Crystal record: Na3AuSe2 (R-3c)

This crystal was derived from Na3AuS2 (R-3c) by replacing S by Se.

The geometry is from r2SCAN (our DFT code, 500 eV cutoff) under symmetry constraints. Single-point runs followed with the hybrid HSE06 (our DFT code). Values from PBEsol (our DFT code) follow a separate relaxation.

Computing times, on virtual CPUs of a shared AMD EPYC server
Method | k-points | One run
r2SCAN (our DFT code) | 4×4×4 | 45 s on 1 CPU
PBEsol (our DFT code) | 4×4×4 | 24 s on 1 CPU
DD-r2SCANH (VASP) | 2×2×2 | not given
HSE06 (our DFT code) | 2×2×2 | 47 s on 1 CPU
One run is the wall time to compute the 12-atom cell from scratch, at fixed geometry with those k-points, plus any analysis of its bands, orbitals and charges, which differs between methods. One run of DD-r2SCANH (VASP) leaves out the run for its permittivity. Semilocal runs correct the energies, forces and stresses of HSE06 (our DFT code) for a coarse k-mesh, and a single run's time leaves them out.

The HSE06 k-mesh is coarse, which can put its gap about 0.05 eV off.

The crystal is trigonal (R-3c). Its primitive cell in POSCAR format:
Na3AuSe2
1.0
3.9371 2.2731 5.7624
-3.9371 2.2731 5.7624
0 -4.5462 5.7624
Na Se Au
6 4 2
Direct
0.5417 0.9583 0.25
0.4583 0.0417 0.75
0.25 0.5417 0.9583
0.75 0.4583 0.0417
0.9583 0.25 0.5417
0.0417 0.75 0.4583
0.1404 0.1404 0.1404
0.8596 0.8596 0.8596
0.3596 0.3596 0.3596
0.6404 0.6404 0.6404
0 0 0
0.5 0.5 0.5

Band gap (eV): r2SCAN gives 2.39, HSE06 gives 2.89, PBEsol gives 1.90
Formation energy (eV/atom): r2SCAN gives −1.034, PBEsol gives −0.839
Volume per atom (Å³): r2SCAN gives 25.78, PBEsol gives 25.63
Mean static permittivity: r2SCAN gives 7.8, PBEsol gives 8.6
Bulk modulus (GPa): PBEsol gives 26
Harmonic-mean electron mass (m_e): r2SCAN gives 0.352, HSE06 gives 0.354, PBEsol gives 0.336

In r2SCAN the gap is indirect; the valence edge is mainly Se p. The hybrid DD-r2SCANH in the program VASP disagrees on the band gap, giving 3.71 eV. mBEEF in the program VASP has no result, as its relaxation didn't settle in 14 steps.

At 0 K, r2SCAN finds no imaginary vibration at the zone centre.